Computed properties of Hf2Nb2CN3 (R-3m)

Hf2Nb2CN3 was modelled from Hf2Zr2CN3 (R-3m; itself made from Hf4CN3 by substitution) by replacing Zr by Nb.

How was it computed?
The geometry is from r2SCAN (VASP, 520 eV cutoff) under symmetry constraints. Values from PBEsol (VASP) and the machine-learned potential PET-MAD-S 1.6 follow a separate relaxation.

Computing times, on virtual CPUs of a shared Intel Xeon server
Method | k-points | One run
r2SCAN (VASP) | 12×12×12 | 3.7 min on 4 CPUs
PBEsol (VASP) | 12×12×12 | 3.5 min on 2 CPUs
PET-MAD-S 1.6 | n/a | under 1 s on 1 CPU
One run is the wall time to compute the 8-atom cell from scratch, at fixed geometry with those k-points, plus any analysis of its bands, orbitals and charges, which differs between methods.

A machine-learned potential finds that this structure, once disturbed, distorts and gains at least 17 meV per atom. The formation energy's elemental references include diamond-cubic C. The density of states is a broadened average over interpolated bands, and can be 20% or more from the value at the Fermi level itself.

Where are the atoms?
The crystal is trigonal, R-3m (No. 166, hexagonal axes), with a = 3.197 Å, c = 30.767 Å. Its sites are C 3a (0, 0, 0); N 6c (0, 0, 0.2472), 3b (0, 0, 1/2); Nb 6c (0, 0, 0.1288); Hf 6c (0, 0, 0.3757).

What does the calculation predict?
Method | Formation energy (eV/atom) | Volume per atom (Å³) | Bulk modulus (GPa) | Density of states at E_F (states/eV per atom)
r2SCAN | −1.402 | 11.35 | n/a | 0.33
PBEsol | −1.382 | 11.12 | n/a | 0.34
PET-MAD-S 1.6 | −1.391 | 11.46 | 239 | n/a

It has no band gap in r2SCAN, and the states at the Fermi level are mainly Nb d and Hf d.

What is known of its stability?
At 0 K, PET-MAD-S 1.6 finds it unstable, with imaginary vibration in a supercell of 32 atoms (down to 156i cm⁻¹).